Relaxed structures: Pd3Fe

In Pd3Fe, one Fe atom in 8 was replaced by Co or Ga. All runs used one cell of 32 atoms, in which the atoms and the lattice relaxed.

Co substituting for Fe in Pd3Fe (Pm-3m), 1 in 8, spin-polarized, relaxed in PBE (VASP):
{"group": "Pm-3m", "cell": {"a": 7.771}, "sites": [["Co", "1a", 0, 0, 0], ["Fe", "1b", 0.5, 0.5, 0.5], ["Fe", "3c", 0, 0.5, 0.5], ["Fe", "3d", 0, 0, 0.5], ["Pd", "12i", 0, 0.2502, 0.2502], ["Pd", "12j", 0.2501, 0.2501, 0.5]]}

Ga substituting for Fe in Pd3Fe (Pm-3m), 1 in 8, spin-polarized, relaxed in PBE (VASP):
{"group": "Pm-3m", "cell": {"a": 7.782}, "sites": [["Fe", "1b", 0.5, 0.5, 0.5], ["Fe", "3c", 0, 0.5, 0.5], ["Fe", "3d", 0, 0, 0.5], ["Ga", "1a", 0, 0, 0], ["Pd", "12i", 0, 0.2516, 0.2516], ["Pd", "12j", 0.2505, 0.2505, 0.5]]}
